K2HgBrCl3 (Cm)

K2HgBrCl3 was built from K2HgCl4 (C2/m) by replacing 25% of the Cl by Br in an ordered pattern.

We optimised the atoms and lattice with plane-wave r2SCAN in our DFT code, keeping the symmetry. We then ran the hybrid HSE06 (our DFT code) on the result. For comparison we relaxed it with PBEsol (our DFT code).

Computing times, on virtual CPUs of a shared AMD EPYC server
Method | k-points | One run
r2SCAN (our DFT code) | 7×7×7 | 3.2 min on 1 CPU
PBEsol (our DFT code) | 7×7×7 | 2 min on 1 CPU
HSE06 (our DFT code) | 4×4×4 | 80 s on 2 CPUs
DD-r2SCANH (our DFT code) | 4×4×4 | 2.8 min on 2 CPUs
One run is the wall time to compute the 7-atom cell from scratch, at fixed geometry with those k-points, plus any analysis of its bands, orbitals and charges, which differs between methods. One run of DD-r2SCANH (our DFT code) leaves out the run for its permittivity.

Spin-orbit coupling is left out of the properties listed below, though the crystal holds Hg. The formation energy's elemental references include the Br2 molecule.

The crystal is monoclinic (Cm). Its primitive cell in POSCAR format:
K2HgBrCl3
1.0
0 -4.2543 0
-6.9992 2.1271 0.0829
-2.9445 2.1271 -7.0727
Br Cl K Hg
1 3 2 1
Direct
0.9577 0.2512 0.6642
0.0373 0.7413 0.3332
0.6607 0.2276 0.0938
0.339 0.7653 0.9127
0.6599 0.6218 0.698
0.3435 0.3968 0.2903
0.0019 0.9959 0.0078

At 0 K, r2SCAN finds a vibration that is very soft or unstable.

Band gap (eV): r2SCAN gives 2.74, HSE06 gives 3.49, PBEsol gives 2.22
Formation energy (eV/atom): r2SCAN gives −1.583, PBEsol gives −1.402
Volume per atom (Å³): r2SCAN gives 30.23, PBEsol gives 29.55
Bulk modulus (GPa): PBEsol gives 17
Harmonic-mean electron mass (m_e): r2SCAN gives 0.487, PBEsol gives 0.417
Mean electronic permittivity: r2SCAN gives 2.99, PBEsol gives 3.29

In r2SCAN the gap is indirect. The hybrid DD-r2SCANH in our DFT code disagrees on the band gap, giving 5.10 eV. Local-orbital LDA in the program CP2K has no result, as it relaxes the crystal to another structure.